Orthorhombic PdCoCu4 from first principles

This crystal was modelled from MnCoNi4 (Pmmm) by replacing Mn by Pd, then replacing Ni by Cu.

Method
VASP relaxed the cell in PBEsol, with PBE PAW potentials (Co, Cu, Pd), a 500 eV cutoff, Gaussian smearing of 0.1 eV. That geometry also served for r2SCAN (VASP). A copy was also relaxed with the machine-learned potential SevenNet-l3i5.

Computing times, on virtual CPUs of a shared Intel Xeon server
Method | k-points | One run
PBEsol (VASP) | 14×10×5 | not given
r2SCAN (VASP) | 14×10×5 | not given
SevenNet-l3i5 | n/a | under 1 s on 1 CPU
PBEsol+DMFT (w2dynamics) | 14×10×4 | 7.4 min on 16 CPUs
One run is the wall time to compute the 6-atom cell from scratch, at fixed geometry with those k-points, plus any analysis of its bands, orbitals and charges, which differs between methods. DMFT's k-points and times are for primitive cells, which can have fewer atoms, and one run covers its bands and all the iterations of its loop.

The anisotropy is the energy with the spins across an axis, as a mean over such directions, less that with them along it. Here that axis is the orthorhombic axis of 7.75 Å. It is the spin-orbit part alone, with no dipolar or shape energy, for a perfectly ordered crystal at 0 K, from the magnetic force theorem on a finer k-mesh than the one listed (in the first method, 25×18×8). In tests on 17 metals, PBEsol gave the measured sign for 16, but came within a factor of two for only 10. Bulk PdCoCu4 was computed with parallel spins. At its relaxed geometry under PBEsol, one antiparallel start ends about 120 meV per magnetic atom higher, and no other order was tried.

Structure
The crystal is orthorhombic, Pmmm (No. 47), with a = 2.578 Å, b = 3.545 Å, c = 7.751 Å. Its sites are Pd 1a (0, 0, 0); Co 1h (1/2, 1/2, 1/2); Cu 2q (0, 0, 0.341), 2t (1/2, 1/2, 0.179).

Properties
Property | Method and value
Formation energy (eV/atom) | PBEsol gives 0.063, SevenNet-l3i5 gives −0.003
Spin moment per atom (μB) | PBEsol gives 0.25, r2SCAN gives 0.30
Volume per atom (Å³) | PBEsol gives 11.81, SevenNet-l3i5 gives 12.22
Magnetocrystalline anisotropy (positive for an easy axis), in meV/atom | PBEsol gives −0.015

It has no band gap in PBEsol, and the states at the Fermi level are mainly Co d and Cu d. Dynamical mean-field theory (PBEsol+DMFT in w2dynamics; U = 7.3 eV and J = 0.88 eV on Co d; U = 5.1 eV and J = 0.7 eV on Pd d) describes the paramagnet at 600 K. Such results depend on U and J. The paramagnet is a metal whose quasiparticles are damped, so its mass enhancement is rough. It has a mass enhancement of 4.0 and unscreened d moments of up to 1.3 μB.

Stability
At 0 K, SevenNet-l3i5 finds no imaginary vibration in a supercell of 48 atoms. In PBEsol it is unstable against its elements.